Crystal record: V2TaNbC4 (Pmm2)

This crystal was built from Ti2TaNbC4 (Pmm2; itself made from TaC by substitution) by replacing Ti by V.

We optimised the atoms and lattice with plane-wave PBEsol in our DFT code, keeping the symmetry. For comparison we relaxed it with the hybrid HSE06 (our DFT code) and the machine-learned potential MACE-MPA-0.

Computing times, on virtual CPUs of a shared AMD EPYC server
Method | k-points | One run
PBEsol (our DFT code) | 11×8×6 | 48 s on 1 CPU
r2SCAN (our DFT code) | 11×8×6 | 1.7 min on 1 CPU
HSE06 (our DFT code) | 9×7×5 | 2.7 min on 2 CPUs
MACE-MPA-0 | n/a | under 1 s on 1 CPU
One run is the wall time to compute the 8-atom cell from scratch, at fixed geometry with those k-points, plus any analysis of its bands, orbitals and charges, which differs between methods.

The formation energy's elemental references include diamond-cubic C. HSE06 tends to make a metal's bands too wide and its moments too large, so a GGA is often nearer to measurement. The density of states is a broadened average over interpolated bands, and can be 20% or more from the value at the Fermi level itself.

The crystal is orthorhombic (Pmm2). Its primitive cell in JSON:
{"lattice_angstrom": [[3.0419, 0.0, 0.0], [0.0, 4.3128, 0.0], [0.0, 0.0, 6.0609]], "species": ["C", "C", "C", "C", "V", "V", "Nb", "Ta"], "fractional": [[0.0, 0.5, 0.9925], [0.5, 0.0, 0.736], [0.0, 0.5, 0.5118], [0.5, 0.0, 0.2597], [0.5, 0.5, 0.7451], [0.0, 0.0, 0.5068], [0.0, 0.0, 0.9899], [0.5, 0.5, 0.2582]]}

At 0 K, PBEsol finds an imaginary vibration in a supercell of 192 atoms, which may only come from too few k-points, though PBEsol in the program VASP finds no imaginary vibration at the zone centre.

Formation energy (eV/atom): PBEsol gives −0.551, HSE06 gives −0.590, MACE-MPA-0 gives −0.492
Volume per atom (Å³): PBEsol gives 9.94, HSE06 gives 9.94, MACE-MPA-0 gives 10.22
Bulk modulus (GPa): PBEsol gives 321, MACE-MPA-0 gives 317
Density of states at E_F (states/eV per atom): PBEsol gives 0.46, HSE06 gives 0.34

It has no band gap in PBEsol, and the states at the Fermi level are mainly V d. It has none in HSE06 either.